Relaxed structures: Sc2InAlN4

Biaxial strain was applied to Sc2InAlN4 in the (001) plane. Positive strain is tensile. Indices refer to the conventional cell of the ordered crystal (P2/m). The atoms and the rest of the lattice relaxed, so that the only stress is the imposed one.

Sc2InAlN4 (P2/m), relaxed in LDA (VASP):
{"group": "P2/m", "cell": {"a": 5.307, "b": 3.134, "c": 5.43, "beta": 109.65}, "sites": [["Al", "1e", 0.5, 0.5, 0], ["In", "1g", 0.5, 0, 0.5], ["N", "2m", 0.256, 0, 0.7649], ["N", "2n", 0.2511, 0.5, 0.233], ["Sc", "1a", 0, 0, 0], ["Sc", "1f", 0, 0.5, 0.5]]}

Sc2InAlN4 (P2/m), -0.5% biaxial strain in the (001) plane, relaxed in LDA (VASP):
{"group": "P2/m", "cell": {"a": 5.281, "b": 3.118, "c": 5.438, "beta": 109.51}, "sites": [["Al", "1e", 0.5, 0.5, 0], ["In", "1g", 0.5, 0, 0.5], ["N", "2m", 0.2562, 0, 0.765], ["N", "2n", 0.2511, 0.5, 0.2328], ["Sc", "1a", 0, 0, 0], ["Sc", "1f", 0, 0.5, 0.5]]}

Sc2InAlN4 (P2/m), -1% biaxial strain in the (001) plane, relaxed in LDA (VASP):
{"group": "P2/m", "cell": {"a": 5.254, "b": 3.103, "c": 5.446, "beta": 109.37}, "sites": [["Al", "1e", 0.5, 0.5, 0], ["In", "1g", 0.5, 0, 0.5], ["N", "2m", 0.2564, 0, 0.7652], ["N", "2n", 0.2511, 0.5, 0.2328], ["Sc", "1a", 0, 0, 0], ["Sc", "1f", 0, 0.5, 0.5]]}

Sc2InAlN4 (P2/m), -1.5% biaxial strain in the (001) plane, relaxed in LDA (VASP):
{"group": "P2/m", "cell": {"a": 5.228, "b": 3.087, "c": 5.454, "beta": 109.22}, "sites": [["Al", "1e", 0.5, 0.5, 0], ["In", "1g", 0.5, 0, 0.5], ["N", "2m", 0.2566, 0, 0.7653], ["N", "2n", 0.2511, 0.5, 0.2327], ["Sc", "1a", 0, 0, 0], ["Sc", "1f", 0, 0.5, 0.5]]}

Sc2InAlN4 (P2/m), -1.5% biaxial strain in the (001) plane, other dimensions held, relaxed in LDA (VASP):
{"group": "P2/m", "cell": {"a": 5.228, "b": 3.087, "c": 5.42, "beta": 109.38}, "sites": [["Al", "1e", 0.5, 0.5, 0], ["In", "1g", 0.5, 0, 0.5], ["N", "2m", 0.2567, 0, 0.7654], ["N", "2n", 0.2511, 0.5, 0.2327], ["Sc", "1a", 0, 0, 0], ["Sc", "1f", 0, 0.5, 0.5]]}
